Relaxed structures: Cr3Se4

A uniaxial stress strained a sheet of Cr3Se4 along a shortest lattice vector. Positive strain is tensile. The atoms and the rest of the lattice relaxed, so that the only stress is the imposed one.

A sheet of Cr3Se4, -1% uniaxial strain along a shortest lattice vector, spin-polarized, relaxed in PBEsol (Quantum ESPRESSO):
7
Lattice="-1.777 -3.1167 0 3.554 0 0 0 0 24.0156" pbc="T T F"
Se 0 -0.02 7.474
Cr 0 -2.091 8.761
Se 1.777 -1.046 10.457
Cr 0 0 12.008
Se 0 -2.07 13.559
Cr 1.777 -1.026 15.254
Se 1.777 -3.096 16.542

A sheet of Cr3Se4, +1% uniaxial strain along a shortest lattice vector, spin-polarized, relaxed in PBEsol (Quantum ESPRESSO):
7
Lattice="-1.8129 -3.1002 0 3.6258 0 0 0 0 24.0156" pbc="T T F"
Se 1.813 -3.081 7.512
Cr 0 -2.055 8.784
Se 1.813 -1.026 10.47
Cr 0 0 12.008
Se 0 -2.074 13.545
Cr 1.813 -1.045 15.232
Se 0 -0.02 16.504

A sheet of Cr3Se4, +2% uniaxial strain along a shortest lattice vector, spin-polarized, relaxed in PBEsol (Quantum ESPRESSO):
7
Lattice="-1.8309 -3.0925 0 3.6617 0 0 0 0 24.0156" pbc="T T F"
Se 1.831 -3.054 7.53
Cr 0 -2.039 8.795
Se 1.831 -1.017 10.477
Cr 0 0 12.008
Se 0 -2.076 13.539
Cr 1.831 -1.054 15.221
Se 0 -0.038 16.486

A sheet of Cr3Se4, +2% uniaxial strain along a shortest lattice vector, other dimensions held, spin-polarized, relaxed in PBEsol (Quantum ESPRESSO):
7
Lattice="-1.8309 -3.109 0 3.6617 0 0 0 0 24.0156" pbc="T T F"
Se 1.831 -3.08 7.544
Cr 0 -2.056 8.803
Se 1.831 -1.026 10.482
Cr 0 0 12.008
Se 0 -2.083 13.534
Cr 1.831 -1.053 15.212
Se 0 -0.029 16.472
